Relaxed structures: CaLa2Zn

One point defect at a time was put into CaLa2Zn: Ca vacancy; La-on-Zn antisite; Ca-on-La antisite. The perfect cell has 36 atoms. Its lattice was held, and the atoms relaxed.

CaLa2Zn (Immm), relaxed in PBEsol:
{"group": "Immm", "cell": {"a": 3.6, "b": 5.395, "c": 12.263}, "sites": [["Ca", "2a", 0, 0, 0], ["La", "4j", 0, 0.5, 0.2083], ["Zn", "2c", 0, 0, 0.5]]}

A neutral Ca vacancy in CaLa2Zn (Immm), 36-atom cell, relaxed in PBEsol:
{"group": "Immm", "cell": {"a": 10.8, "b": 12.263, "c": 16.186}, "sites": [["Ca", "4e", 0.2157, 0.5, 0.5], ["Ca", "4i", 0, 0, 0.3328], ["Ca", "8m", 0.1625, 0.5, 0.1615], ["La", "4h", 0, 0.2259, 0.5], ["La", "8l", 0, 0.19, 0.135], ["La", "8n", 0.186, 0.3009, 0], ["La", "16o", 0.1531, 0.2919, 0.3212], ["Zn", "2d", 0, 0.5, 0], ["Zn", "4f", 0.1435, 0, 0.5], ["Zn", "4j", 0, 0.5, 0.3622], ["Zn", "8m", 0.1771, 0, 0.1834]]}

A neutral Ca vacancy in CaLa2Zn (Immm), 36-atom cell, relaxed in r2SCAN:
{"group": "Immm", "cell": {"a": 11.08, "b": 12.522, "c": 16.356}, "sites": [["Ca", "4e", 0.1975, 0.5, 0.5], ["Ca", "4i", 0, 0, 0.3316], ["Ca", "8m", 0.162, 0.5, 0.1608], ["La", "4h", 0, 0.219, 0.5], ["La", "8l", 0, 0.1834, 0.133], ["La", "8n", 0.1844, 0.3008, 0], ["La", "16o", 0.1519, 0.293, 0.3197], ["Zn", "2d", 0, 0.5, 0], ["Zn", "4f", 0.1488, 0, 0.5], ["Zn", "4j", 0, 0.5, 0.3533], ["Zn", "8m", 0.184, 0, 0.1822]]}

A neutral La-on-Zn antisite in CaLa2Zn (Immm), 36-atom cell, relaxed in PBEsol:
36
Lattice="10.7999 0 0 -5.4 -8.0928 6.1316 5.4 -8.0928 -6.1316" pbc="T T T"
Ca 8.992 -8.089 -6.123
La 5.351 -10.804 -3.555
La 12.602 -10.794 -3.56
La 12.44 -5.392 -3.567
La 8.98 -10.83 -3.544
La 5.475 -5.403 -3.52
La 8.984 -5.395 -3.521
La 3.577 -8.053 -2.567
La 7.209 -8.093 -2.551
La 10.754 -8.071 -2.56
Zn 1.785 -13.479 0.009
Zn 5.316 -13.486 0.009
La 9.28 -13.467 0.009
Ca 3.591 -10.79 0.009
Ca 7.117 -10.628 0.009
Ca 0.097 -10.512 0.009
Zn 5.356 -8.057 0.009
Zn 1.829 -7.993 0.009
Zn 8.977 -7.976 0.009
Ca 0.005 -5.389 0.009
Ca 3.594 -5.391 0.009
Ca 7.166 -5.392 0.009
Zn 1.829 -2.784 0.009
Zn 8.972 -2.802 0.009
Zn 5.356 -2.723 0.009
Ca 0.094 -0.26 0.009
Ca 7.125 -0.151 0.009
La -0.046 -8.071 2.578
La 3.577 -8.053 2.584
La 7.209 -8.093 2.568
La -1.816 -5.395 3.539
La 5.475 -5.403 3.538
La -1.82 -10.83 3.562
La 1.802 -10.794 3.578
La 5.351 -10.804 3.573
La 1.64 -5.392 3.584

A neutral La-on-Zn antisite in CaLa2Zn (Immm), 36-atom cell, relaxed in r2SCAN:
36
Lattice="11.0805 0 0 -5.5402 -8.178 6.2611 5.5402 -8.178 -6.2611" pbc="T T T"
La 12.913 -10.965 -3.651
La 5.469 -10.875 -3.658
La 5.62 -5.561 -3.667
La 12.706 -5.444 -3.656
La 9.213 -11.018 -3.629
La 9.247 -5.482 -3.624
La 7.443 -8.226 -2.562
La 11.044 -8.178 -2.596
La 3.646 -8.106 -2.593
Zn 5.456 -13.626 0.009
Zn 1.85 -13.541 0.009
La 9.486 -13.422 0.009
Ca 3.698 -10.892 0.009
Ca 7.243 -10.71 0.009
Ca 0.172 -10.581 0.009
Zn 5.477 -8.145 0.009
Zn 1.88 -8.046 0.009
Zn 9.244 -8.043 0.009
Ca 7.343 -5.468 0.009
Ca 0.005 -5.43 0.009
Ca 3.694 -5.437 0.009
Zn 1.875 -2.787 0.009
Zn 9.194 -2.827 0.009
Zn 5.495 -2.721 0.009
Ca 0.1 -0.215 0.009
Ca 7.343 -0.142 0.009
Ca 3.695 -0.013 0.009
La -0.037 -8.178 2.614
La 7.443 -8.226 2.58
La 3.646 -8.106 2.611
La -1.867 -11.018 3.647
La -1.834 -5.482 3.642
La 1.832 -10.965 3.669
La 5.469 -10.875 3.676
La 5.62 -5.561 3.685
La 1.625 -5.444 3.674

A neutral Ca-on-La antisite in CaLa2Zn (Immm), 36-atom cell, relaxed in PBEsol:
{"group": "Imm2", "cell": {"a": 10.8, "b": 16.186, "c": 12.263}, "sites": [["Ca", "2a", 0, 0, 0.7969], ["Ca", "2b", 0, 0.5, 0.9973], ["Ca", "4c", 0.1656, 0, 0.5047], ["Ca", "4d", 0, 0.166, 0.0008], ["Ca", "8e", 0.167, 0.3341, 0.4985], ["La", "2a", 0, 0, 0.2056], ["La", "4c", 0.1523, 0.5, 0.2907], ["La", "4c", 0.1691, 0.5, 0.7086], ["La", "4d", 0, 0.3286, 0.789], ["La", "4d", 0, 0.3298, 0.2091], ["La", "8e", 0.163, 0.1631, 0.294], ["La", "8e", 0.1771, 0.1696, 0.7071], ["Zn", "2b", 0, 0.5, 0.5058], ["Zn", "4c", 0.1711, 0, 0.9948], ["Zn", "4d", 0, 0.17, 0.5064], ["Zn", "8e", 0.1639, 0.3343, 0.997]]}

A neutral Ca-on-La antisite in CaLa2Zn (Immm), 36-atom cell, relaxed in r2SCAN:
{"group": "Imm2", "cell": {"a": 11.08, "b": 16.356, "c": 12.522}, "sites": [["Ca", "2a", 0, 0, 0.8044], ["Ca", "2b", 0, 0.5, 0.9974], ["Ca", "4c", 0.1649, 0, 0.5051], ["Ca", "4d", 0, 0.1659, 0.0021], ["Ca", "8e", 0.1671, 0.3341, 0.4978], ["La", "2a", 0, 0, 0.2026], ["La", "4c", 0.1545, 0.5, 0.2918], ["La", "4c", 0.1625, 0.5, 0.7061], ["La", "4d", 0, 0.3246, 0.7913], ["La", "4d", 0, 0.3272, 0.2078], ["La", "8e", 0.1667, 0.1607, 0.2968], ["La", "8e", 0.1744, 0.1693, 0.7036], ["Zn", "2b", 0, 0.5, 0.5015], ["Zn", "4c", 0.1737, 0, 0.9981], ["Zn", "4d", 0, 0.1718, 0.502], ["Zn", "8e", 0.1626, 0.336, 0.9984]]}
